AuAlTeSe (P4/nmm)

AuAlTeSe was derived from AuAlSSe (Pmn21; itself made from GeSe by substitution) by replacing S by Te.

PBEsol: plane-wave DFT (VASP), gave the structure
MACE-MPA-0: machine-learned potential, relaxed for itself

Computing times, on virtual CPUs of a shared server
Method | k-points | One run
PBEsol (VASP) | 10×4×10 | 3.9 min on 2 CPUs
r2SCAN (VASP) | 10×4×10 | 3 min on 6 CPUs
MACE-MPA-0 | n/a | under 1 s on 1 CPU
One run is the wall time to compute the 8-atom cell from scratch, at fixed geometry with those k-points, plus any analysis of its bands, orbitals and charges, which differs between methods.

An atom moved by 0.9 Å as the cell relaxed, so its bonds may not be those that it was built with. The cell's proportions changed by 24% as it relaxed. A machine-learned potential finds that this structure, once disturbed, distorts and gains at least 19 meV per atom. The density of states is a broadened average over interpolated bands, and can be 20% or more from the value at the Fermi level itself.

The crystal is tetragonal (P4/nmm). Its primitive cell in POSCAR format:
AuAlTeSe
1.0
3.788 0 0
0 12.5178 0
0 0 3.788
Al Te Se Au
2 2 2 2
Direct
0 0.686 0.75
0.5 0.314 0.25
0.5 0.6188 0.25
0 0.3812 0.75
0 0.8825 0.75
0.5 0.1175 0.25
0.5 0.8697 0.25
0 0.1303 0.75

Formation energy (eV/atom): PBEsol gives −0.163, MACE-MPA-0 gives −0.192
Volume per atom (Å³): PBEsol gives 22.45, MACE-MPA-0 gives 23.66
Bulk modulus (GPa): MACE-MPA-0 gives 43
Density of states at E_F (states/eV per atom): PBEsol gives 0.26

It has no band gap in PBEsol.

At 0 K, MACE-MPA-0 finds it unstable, with imaginary vibration in a supercell of 32 atoms (down to 75i cm⁻¹).